Relaxed structures: SiTe2

The amount of Se in SiTe2 was varied, by putting it in place of one Si atom in cells of 54, 27 and 12 atoms. In each cell the atoms and the lattice relaxed.

Se substituting for Si in SiTe2 (P-3m1), 5.56% Se, relaxed in r2SCAN+D3(BJ) (our DFT code):
{"group": "R-3m", "cell": {"a": 11.377, "c": 40.299}, "sites": [["Se", "3a", 0, 0, 0], ["Si", "3b", 0, 0, 0.5], ["Si", "6c", 0, 0, 0.1658], ["Si", "6c", 0, 0, 0.3329], ["Si", "18f", 0, 0.3339, 0], ["Si", "18g", 0, 0.3329, 0.5], ["Te", "18h", 0.0969, 0.5485, 0.6259], ["Te", "18h", 0.1098, 0.2196, 0.6272], ["Te", "18h", 0.1104, 0.5552, 0.7932], ["Te", "18h", 0.1105, 0.2209, 0.794], ["Te", "18h", 0.1108, 0.5554, 0.127], ["Te", "18h", 0.111, 0.5555, 0.9599]]}

Se substituting for Si in SiTe2 (P-3m1), 5.56% Se, relaxed in rVV10 (our DFT code):
{"group": "R-3m", "cell": {"a": 11.554, "c": 40.246}, "sites": [["Se", "3a", 0, 0, 0], ["Si", "3b", 0, 0, 0.5], ["Si", "6c", 0, 0, 0.1648], ["Si", "6c", 0, 0, 0.3322], ["Si", "18f", 0, 0.3338, 0], ["Si", "18g", 0, 0.3329, 0.5], ["Te", "18h", 0.0967, 0.5484, 0.6242], ["Te", "18h", 0.109, 0.5545, 0.7914], ["Te", "18h", 0.1096, 0.2191, 0.7929], ["Te", "18h", 0.1096, 0.2191, 0.6259], ["Te", "18h", 0.1098, 0.5549, 0.9582], ["Te", "18h", 0.1104, 0.5552, 0.1256]]}

Se substituting for Si in SiTe2 (P-3m1), 5.56% Se, relaxed in HSE06+D3(BJ) (our DFT code):
{"group": "R-3m", "cell": {"a": 11.174, "c": 38.175}, "sites": [["Se", "3a", 0, 0, 0], ["Si", "3b", 0, 0, 0.5], ["Si", "6c", 0, 0, 0.1652], ["Si", "6c", 0, 0, 0.3326], ["Si", "18f", 0, 0.3337, 0], ["Si", "18g", 0, 0.3328, 0.5], ["Te", "18h", 0.0984, 0.5492, 0.6238], ["Te", "18h", 0.1097, 0.5548, 0.7911], ["Te", "18h", 0.1097, 0.2194, 0.6254], ["Te", "18h", 0.11, 0.2201, 0.7923], ["Te", "18h", 0.1103, 0.5551, 0.9579], ["Te", "18h", 0.1108, 0.5554, 0.1251]]}

Se substituting for Si in SiTe2 (P-3m1), 5.56% Se, relaxed in LDA (CP2K):
{"group": "R-3m", "cell": {"a": 11.266, "c": 39.574}, "sites": [["Se", "3a", 0, 0, 0], ["Si", "3b", 0, 0, 0.5], ["Si", "6c", 0, 0, 0.1655], ["Si", "6c", 0, 0, 0.3323], ["Si", "18f", 0, 0.3338, 0], ["Si", "18g", 0, 0.333, 0.5], ["Te", "18h", 0.0977, 0.5488, 0.6246], ["Te", "18h", 0.1097, 0.2194, 0.6262], ["Te", "18h", 0.1098, 0.5549, 0.792], ["Te", "18h", 0.11, 0.555, 0.9586], ["Te", "18h", 0.1101, 0.2203, 0.793], ["Te", "18h", 0.1106, 0.5553, 0.1259]]}

Se substituting for Si in SiTe2 (P-3m1), 11.1% Se, relaxed in r2SCAN+D3(BJ) (our DFT code):
{"group": "R-3m", "cell": {"a": 11.42, "c": 20.129}, "sites": [["Se", "3a", 0, 0, 0], ["Si", "6c", 0, 0, 0.3321], ["Si", "18f", 0, 0.3339, 0], ["Te", "18h", 0.0978, 0.5489, 0.5855], ["Te", "18h", 0.1098, 0.5549, 0.9199], ["Te", "18h", 0.11, 0.22, 0.5882]]}

Se substituting for Si in SiTe2 (P-3m1), 11.1% Se, relaxed in rVV10 (our DFT code):
{"group": "R-3m", "cell": {"a": 11.601, "c": 20.148}, "sites": [["Se", "3a", 0, 0, 0], ["Si", "6c", 0, 0, 0.3296], ["Si", "18f", 0, 0.334, 0], ["Te", "18h", 0.097, 0.5485, 0.5824], ["Te", "18h", 0.1085, 0.5543, 0.9162], ["Te", "18h", 0.109, 0.218, 0.5865]]}

Se substituting for Si in SiTe2 (P-3m1), 11.1% Se, relaxed in HSE06+D3(BJ) (our DFT code):
{"group": "R-3m", "cell": {"a": 11.233, "c": 19.005}, "sites": [["Se", "3a", 0, 0, 0], ["Si", "6c", 0, 0, 0.3308], ["Si", "18f", 0, 0.3337, 0], ["Te", "18h", 0.0997, 0.5499, 0.5812], ["Te", "18h", 0.1088, 0.5544, 0.9156], ["Te", "18h", 0.1097, 0.2195, 0.585]]}

Se substituting for Si in SiTe2 (P-3m1), 11.1% Se, relaxed in LDA (CP2K):
{"group": "R-3m", "cell": {"a": 11.314, "c": 19.777}, "sites": [["Se", "3a", 0, 0, 0], ["Si", "6c", 0, 0, 0.3301], ["Si", "18f", 0, 0.3339, 0], ["Te", "18h", 0.098, 0.549, 0.5831], ["Te", "18h", 0.1087, 0.5544, 0.917], ["Te", "18h", 0.1093, 0.2185, 0.5867]]}

Se substituting for Si in SiTe2 (P-3m1), 25% Se, relaxed in r2SCAN+D3(BJ) (our DFT code):
{"group": "P-3m1", "cell": {"a": 7.657, "c": 6.694}, "sites": [["Se", "1a", 0, 0, 0], ["Si", "3e", 0, 0.5, 0], ["Te", "2d", "1/3", "2/3", 0.7627], ["Te", "6i", 0.1749, 0.3498, 0.2452]]}

Se substituting for Si in SiTe2 (P-3m1), 25% Se, relaxed in rVV10 (our DFT code):
{"group": "P-3m1", "cell": {"a": 7.793, "c": 6.676}, "sites": [["Se", "1a", 0, 0, 0], ["Si", "3e", 0, 0.5, 0], ["Te", "2d", "1/3", "2/3", 0.7551], ["Te", "6i", 0.175, 0.35, 0.255]]}

Se substituting for Si in SiTe2 (P-3m1), 25% Se, relaxed in HSE06+D3(BJ) (our DFT code):
{"group": "P-3m1", "cell": {"a": 7.521, "c": 6.332}, "sites": [["Se", "1a", 0, 0, 0], ["Si", "3e", 0, 0.5, 0], ["Te", "2d", "1/3", "2/3", 0.7528], ["Te", "6i", 0.174, 0.348, 0.2575]]}

Se substituting for Si in SiTe2 (P-3m1), 25% Se, relaxed in LDA (CP2K):
{"group": "P-3m1", "cell": {"a": 7.588, "c": 6.561}, "sites": [["Se", "1a", 0, 0, 0], ["Si", "3e", 0, 0.5, 0], ["Te", "2d", "1/3", "2/3", 0.7561], ["Te", "6i", 0.1745, 0.349, 0.253]]}
